Relaxed structures: Cd2SnO4

In Cd2SnO4, one Cd atom in 8 was replaced by Cu or Zn. All runs used one cell of 28 atoms, in which the atoms and the lattice relaxed.

Cu substituting for Cd in Cd2SnO4 (Pbam), 1 in 8, spin-polarized, relaxed in r2SCAN (VASP):
28
Lattice="0 0 6.3542 5.5949 -0.0422 3.1771 -0.0756 9.9571 0" pbc="T T T"
O 1.367 0.37 1.589
Cu 0.507 2.748 1.589
O 1.486 5.537 1.589
Cd 2.397 8.137 1.589
O 1.885 3.053 3.043
Sn 0.031 0.01 3.172
Sn 2.701 4.963 3.169
O 3.523 6.859 3.206
O 0.7 8.062 3.203
O 4.919 1.928 3.286
O 1.331 0.472 4.766
Cd 3.13 1.888 4.766
Cd 0.271 3.269 4.766
O 3.915 4.403 4.766
O 1.372 5.346 4.766
Cd 5.197 6.616 4.766
Cd 2.424 8.223 4.766
O 4.23 9.555 4.766
O 4.919 1.928 6.245
O 3.523 6.859 6.325
O 0.7 8.062 6.328
Sn 0.031 0.01 6.36
Sn 2.701 4.963 6.363
O 1.885 3.053 6.489
Cd 3.19 1.753 7.943
O 4.014 4.514 7.943
Cd 5.197 6.689 7.943
O 4.205 9.621 7.943

Cu substituting for Cd in Cd2SnO4 (Pbam), 1 in 8, spin-polarized, relaxed in PBEsol (VASP):
28
Lattice="0 0 6.3518 5.5841 -0.0452 3.1759 -0.0807 9.9439 0" pbc="T T T"
O 1.384 0.344 1.588
Cu 0.524 2.728 1.588
O 1.466 5.526 1.588
Cd 2.385 8.124 1.588
O 1.885 3.032 3.034
Sn 0.035 0.009 3.169
Sn 2.688 4.958 3.168
O 3.506 6.863 3.209
O 0.686 8.037 3.205
O 4.927 1.941 3.298
O 1.343 0.463 4.764
Cd 3.129 1.886 4.764
Cd 0.265 3.261 4.764
O 3.904 4.396 4.764
O 1.344 5.318 4.764
Cd 5.176 6.602 4.764
Cd 2.411 8.22 4.764
O 4.202 9.562 4.764
O 4.927 1.941 6.23
O 3.506 6.863 6.319
O 0.686 8.037 6.323
Sn 0.035 0.009 6.358
Sn 2.688 4.958 6.36
O 1.885 3.032 6.494
Cd 3.188 1.746 7.94
O 4.011 4.52 7.94
Cd 5.177 6.673 7.94
O 4.18 9.631 7.94

Zn substituting for Cd in Cd2SnO4 (Pbam), 1 in 8, relaxed in r2SCAN (VASP):
28
Lattice="0 0 6.3884 5.542 0.003 3.1942 0.0054 9.9474 0" pbc="T T T"
Sn 0.014 0.032 0.009
O 1.334 0.376 1.597
Zn 0.307 3.197 1.597
O 1.457 5.375 1.597
Cd 2.462 8.184 1.597
O 1.913 3.074 3.104
Sn 0.014 0.032 3.185
Sn 2.768 4.942 3.187
O 3.545 6.847 3.205
O 0.764 8.058 3.21
O 4.827 1.964 3.272
O 1.305 0.455 4.791
Cd 3.097 1.818 4.791
Cd 0.323 3.204 4.791
O 4.093 4.425 4.791
O 1.491 5.356 4.791
Cd 5.231 6.721 4.791
Cd 2.459 8.2 4.791
O 4.25 9.555 4.791
O 4.827 1.964 6.31
Sn 2.768 4.942 6.395
O 3.545 6.847 6.378
O 0.764 8.058 6.373
O 1.913 3.074 6.479
Cd 3.104 1.78 7.985
O 4.068 4.546 7.985
Cd 5.232 6.723 7.985
O 4.244 9.61 7.985

Zn substituting for Cd in Cd2SnO4 (Pbam), 1 in 8, relaxed in PBEsol (VASP):
28
Lattice="0 0 6.3862 5.5327 -0.0031 3.1931 -0.0054 9.9162 0" pbc="T T T"
Sn 0.016 0.035 0.01
O 1.35 0.356 1.597
Zn 0.317 3.214 1.597
O 1.407 5.291 1.597
Cd 2.443 8.166 1.597
O 1.93 3.036 3.113
Sn 0.016 0.035 3.183
Sn 2.755 4.921 3.188
O 3.511 6.839 3.199
O 0.739 8.015 3.206
O 4.837 1.975 3.278
O 1.319 0.431 4.79
Cd 3.102 1.805 4.79
Cd 0.326 3.195 4.79
O 4.093 4.438 4.79
O 1.462 5.321 4.79
Cd 5.206 6.685 4.79
Cd 2.437 8.175 4.79
O 4.218 9.538 4.79
O 4.837 1.975 6.301
Sn 2.755 4.921 6.391
O 3.511 6.839 6.38
O 0.739 8.015 6.373
O 1.93 3.036 6.466
Cd 3.108 1.772 7.983
O 4.069 4.55 7.983
Cd 5.205 6.694 7.983
O 4.216 9.598 7.983
